Orthorhombic La5Si from first principles

La5Si was modelled from La5Ga (Cmmm) by replacing Ga by Si.

Structure relaxed by r2SCAN in our DFT code. Relaxed separately: PBEsol (our DFT code).

Computing times, on virtual CPUs of a shared AMD EPYC server
Method | k-points | One run
r2SCAN (our DFT code) | 8×8×7 | 90 s on 1 CPU
PBEsol (our DFT code) | 8×8×7 | 52 s on 1 CPU
r2SCAN+D3(BJ)-ATM (our DFT code) | 8×8×7 | 46 s on 1 CPU
TM (VASP) | 8×8×7 | not given
HSE06 (our DFT code) | 7×7×6 | 55 s on 6 CPUs
One run is the wall time to compute the 6-atom cell from scratch, at fixed geometry with those k-points, plus any analysis of its bands, orbitals and charges, which differs between methods.

The plasma energy is the unscreened one, from the bands' slopes on the Fermi surface, which was sampled on a fine grid of its own, and not on the k-mesh. It is not the plasmon's energy, which is shifted by transitions between bands. Among metals that have been measured, Drude fits to optical data mostly come within 10% of such values for simple and noble metals. They are up to about 40% lower for transition metals and their compounds, and lower still for strongly correlated ones. The mean over directions is a root mean square. The product ρλ of resistivity and mean free path follows from the Fermi surface alone, which was sampled on a fine grid of its own, and not on the k-mesh. It assumes one mean free path λ for all electrons, and gives neither ρ nor λ by itself. The smaller it is, the less resistivity a thin film's or wire's surfaces add. As a guide to real films it is rough: among metals that have been measured, fits to resistivity against thickness match it for some, and are larger for most, at times tenfold. The mean over directions is a harmonic one.

{"space_group": "Cmmm (No. 65)", "abc_angstrom": [4.877, 16.066, 4.85], "angles": [90, 90, 90], "sites": [["Si", "2c", 0, 0.5, 0.5], ["La", "2a", 0, 0, 0], ["La", "4i", 0, 0.3523, 0], ["La", "4j", 0, 0.1562, 0.5]]}

Formation energy (eV/atom): r2SCAN gives −0.180, PBEsol gives −0.185
Volume per atom (Å³): r2SCAN gives 31.67, PBEsol gives 29.46
Drude plasma energy (mean over directions), in eV: r2SCAN gives 3.79, PBEsol gives 3.96
Resistivity times mean free path, ρλ (mean over directions), in 10⁻¹⁶ Ω m²: r2SCAN gives 13.6, PBEsol gives 12.8

It has no band gap in r2SCAN, and the states at the Fermi level are mainly La d. It has none in HSE06 either. LDA in the program GPAW has no result, as it didn't converge within the allowed steps.

At 0 K, the machine-learned potential PET-OMat-S finds it unstable, with imaginary vibration in a supercell of 48 atoms (down to 27i cm⁻¹).